Relaxed structures: WSeTe

Biaxial strain was applied to WSeTe in the (0001) plane. Positive strain is tensile. The atoms and the rest of the lattice relaxed, so that the only stress is the imposed one.

WSeTe (P-6m2), +1% biaxial strain in the (0001) plane, relaxed in PBE+D3(BJ) (VASP):
{"group": "P-6m2", "cell": {"a": 3.419, "c": 13.225}, "sites": [["Se", "2g", 0, 0, 0.1238], ["Te", "2i", "2/3", "1/3", 0.3594], ["W", "1b", 0, 0, 0.5], ["W", "1e", "2/3", "1/3", 0]]}

WSeTe (P-6m2), +2% biaxial strain in the (0001) plane, relaxed in PBE+D3(BJ) (VASP):
{"group": "P-6m2", "cell": {"a": 3.453, "c": 13.172}, "sites": [["Se", "2g", 0, 0, 0.1235], ["Te", "2i", "2/3", "1/3", 0.3599], ["W", "1b", 0, 0, 0.5], ["W", "1e", "2/3", "1/3", 0]]}

WSeTe (P-6m2), +3% biaxial strain in the (0001) plane, relaxed in PBE+D3(BJ) (VASP):
{"group": "P-6m2", "cell": {"a": 3.487, "c": 13.12}, "sites": [["Se", "2g", 0, 0, 0.1231], ["Te", "2i", "2/3", "1/3", 0.3604], ["W", "1b", 0, 0, 0.5], ["W", "1e", "2/3", "1/3", 0]]}

WSeTe (P-6m2), +3% biaxial strain in the (0001) plane, other dimensions held, relaxed in PBE+D3(BJ) (VASP):
{"group": "P-6m2", "cell": {"a": 3.487, "c": 13.279}, "sites": [["Se", "2g", 0, 0, 0.1218], ["Te", "2i", "2/3", "1/3", 0.3618], ["W", "1b", 0, 0, 0.5], ["W", "1e", "2/3", "1/3", 0]]}
